Relaxed structures: RhPtNiAl3

In RhPtNiAl3, every Ni atom was replaced by Cu, Ru or Ag. Each began in the structure of RhPtNiAl3, and the atoms and the lattice relaxed within its symmetry.

RhPtCuAl3 (P4mm), relaxed in PBE (VASP):
{"group": "P4mm", "cell": {"a": 3.055, "c": 8.943}, "sites": [["Al", "1b", 0.5, 0.5, 0.1736], ["Al", "1b", 0.5, 0.5, 0.5001], ["Al", "1b", 0.5, 0.5, 0.8274], ["Cu", "1a", 0, 0, 0.6627], ["Pt", "1a", 0, 0, 0.998], ["Rh", "1a", 0, 0, 0.3382]]}

RhPtCuAl3 (P4mm), relaxed in r2SCAN (our DFT code):
{"group": "P4mm", "cell": {"a": 3.022, "c": 8.896}, "sites": [["Al", "1b", 0.5, 0.5, 0.1738], ["Al", "1b", 0.5, 0.5, 0.5008], ["Al", "1b", 0.5, 0.5, 0.8265], ["Cu", "1a", 0, 0, 0.6627], ["Pt", "1a", 0, 0, 0.998], ["Rh", "1a", 0, 0, 0.3382]]}

RhPtRuAl3 (P4mm), relaxed in PBE (VASP):
{"group": "P4mm", "cell": {"a": 3.055, "c": 8.915}, "sites": [["Al", "1b", 0.5, 0.5, 0.173], ["Al", "1b", 0.5, 0.5, 0.5069], ["Al", "1b", 0.5, 0.5, 0.8205], ["Pt", "1a", 0, 0, 0.0012], ["Rh", "1a", 0, 0, 0.3318], ["Ru", "1a", 0, 0, 0.6667]]}

RhPtRuAl3 (P4mm), relaxed in r2SCAN (our DFT code):
{"group": "P4mm", "cell": {"a": 3.03, "c": 8.853}, "sites": [["Al", "1b", 0.5, 0.5, 0.1729], ["Al", "1b", 0.5, 0.5, 0.507], ["Al", "1b", 0.5, 0.5, 0.8204], ["Pt", "1a", 0, 0, 0.0012], ["Rh", "1a", 0, 0, 0.3318], ["Ru", "1a", 0, 0, 0.6666]]}

RhPtAgAl3 (P4mm), relaxed in PBE (VASP):
{"group": "P4mm", "cell": {"a": 3.087, "c": 9.406}, "sites": [["Ag", "1a", 0, 0, 0.6608], ["Al", "1b", 0.5, 0.5, 0.1734], ["Al", "1b", 0.5, 0.5, 0.477], ["Al", "1b", 0.5, 0.5, 0.8501], ["Pt", "1a", 0, 0, 0.0088], ["Rh", "1a", 0, 0, 0.3299]]}

RhPtAgAl3 (P4mm), relaxed in r2SCAN (our DFT code):
{"group": "P4mm", "cell": {"a": 3.061, "c": 9.334}, "sites": [["Ag", "1a", 0, 0, 0.6608], ["Al", "1b", 0.5, 0.5, 0.1735], ["Al", "1b", 0.5, 0.5, 0.4775], ["Al", "1b", 0.5, 0.5, 0.8497], ["Pt", "1a", 0, 0, 0.0086], ["Rh", "1a", 0, 0, 0.33]]}

RhPtAgAl3 (P4mm), held on the lattice of RhPtNiAl3, relaxed in PBEsol (our DFT code):
{"group": "P4mm", "cell": {"a": 2.935, "c": 9.106}, "sites": [["Ag", "1a", 0, 0, 0.6616], ["Al", "1b", 0.5, 0.5, 0.1741], ["Al", "1b", 0.5, 0.5, 0.4837], ["Al", "1b", 0.5, 0.5, 0.8425], ["Pt", "1a", 0, 0, 0.0066], ["Rh", "1a", 0, 0, 0.3315]]}

RhPtAgAl3 (P4mm), held on the lattice of RhPtNiAl3, relaxed in PBE (VASP):
{"group": "P4mm", "cell": {"a": 2.97, "c": 9.168}, "sites": [["Ag", "1a", 0, 0, 0.6617], ["Al", "1b", 0.5, 0.5, 0.1738], ["Al", "1b", 0.5, 0.5, 0.4828], ["Al", "1b", 0.5, 0.5, 0.8437], ["Pt", "1a", 0, 0, 0.0066], ["Rh", "1a", 0, 0, 0.3313]]}

RhPtAgAl3 (P4mm), held on the lattice of RhPtNiAl3, relaxed in r2SCAN (our DFT code):
{"group": "P4mm", "cell": {"a": 2.943, "c": 9.103}, "sites": [["Ag", "1a", 0, 0, 0.6616], ["Al", "1b", 0.5, 0.5, 0.174], ["Al", "1b", 0.5, 0.5, 0.4831], ["Al", "1b", 0.5, 0.5, 0.8434], ["Pt", "1a", 0, 0, 0.0067], ["Rh", "1a", 0, 0, 0.3313]]}
